Relaxed structures: Cd5S3Se2

The amount of Sb in Cd5S3Se2 was varied, by putting it in place of one Se atom (site 1 of 2) in cells of 40 and 20 atoms. In each cell the atoms and the lattice relaxed.

Sb substituting for Se (site 1 of 2) in Cd5S3Se2 (R3m), 12.5% Sb, spin-polarized, relaxed in r2SCAN:
{"group": "R3m", "cell": {"a": 8.447, "c": 52.389}, "sites": [["Cd", "3a", 0, 0, 0.0968], ["Cd", "3a", 0, 0, 0.302], ["Cd", "3a", 0, 0, 0.5018], ["Cd", "3a", 0, 0, 0.7024], ["Cd", "3a", 0, 0, 0.8961], ["Cd", "9b", 0.0012, 0.5006, 0.8986], ["Cd", "9b", 0.0023, 0.5011, 0.0985], ["Cd", "9b", 0.0068, 0.5034, 0.3043], ["Cd", "9b", 0.1677, 0.3353, 0.0336], ["Cd", "9b", 0.1684, 0.3368, 0.8336], ["S", "3a", 0, 0, 0.3507], ["S", "3a", 0, 0, 0.5504], ["S", "3a", 0, 0, 0.7508], ["S", "9b", 0.0038, 0.5019, 0.3526], ["S", "9b", 0.1675, 0.3351, 0.0822], ["S", "9b", 0.1691, 0.3382, 0.882], ["Sb", "3a", 0, 0, 0.9485], ["Se", "3a", 0, 0, 0.1473], ["Se", "9b", 0.0017, 0.5008, 0.1491], ["Se", "9b", 0.1673, 0.3346, 0.2833]]}

Sb substituting for Se (site 1 of 2) in Cd5S3Se2 (R3m), 12.5% Sb, spin-polarized, relaxed in PBEsol:
{"group": "R3m", "cell": {"a": 8.369, "c": 51.931}, "sites": [["Cd", "3a", 0, 0, 0.104], ["Cd", "3a", 0, 0, 0.2976], ["Cd", "3a", 0, 0, 0.4981], ["Cd", "3a", 0, 0, 0.6981], ["Cd", "3a", 0, 0, 0.9033], ["Cd", "9b", 0.0021, 0.5011, 0.2998], ["Cd", "9b", 0.0035, 0.5017, 0.4996], ["Cd", "9b", 0.1673, 0.3345, 0.4347], ["Cd", "9b", 0.1678, 0.3357, 0.2349], ["Cd", "9b", 0.1699, 0.3397, 0.029], ["S", "3a", 0, 0, 0.2492], ["S", "3a", 0, 0, 0.4496], ["S", "3a", 0, 0, 0.6494], ["S", "9b", 0.0017, 0.5009, 0.2511], ["S", "9b", 0.0047, 0.5024, 0.4512], ["S", "9b", 0.1686, 0.3371, 0.9807], ["Sb", "3a", 0, 0, 0.0516], ["Se", "3a", 0, 0, 0.8527], ["Se", "9b", 0.0016, 0.5008, 0.0501], ["Se", "9b", 0.1675, 0.335, 0.1843]]}

Sb substituting for Se (site 1 of 2) in Cd5S3Se2 (R3m), 25% Sb, relaxed in r2SCAN:
20
Lattice="2.106 -3.6476 0 2.106 3.6476 0 -2.106 1.2159 35.3389" pbc="T T T"
S 0 0 2.386
Cd 2.106 1.216 3.238
Sb 2.106 1.216 6.075
Cd 2.106 -1.216 7.507
S 2.106 -1.216 10.03
Cd 0 0 10.849
S 0 0 13.391
Cd 2.106 1.216 14.209
Se 2.106 1.216 16.855
Cd 0 2.432 17.848
S 0 2.432 20.383
Cd 0 0 21.2
Se 0 0 23.847
Cd 2.106 1.216 24.84
S 2.106 1.216 27.374
Cd 0 2.432 28.191
S 0 2.432 30.732
Cd 0 0 31.55
Se 0 0 34.195
Cd 2.106 1.216 35.19
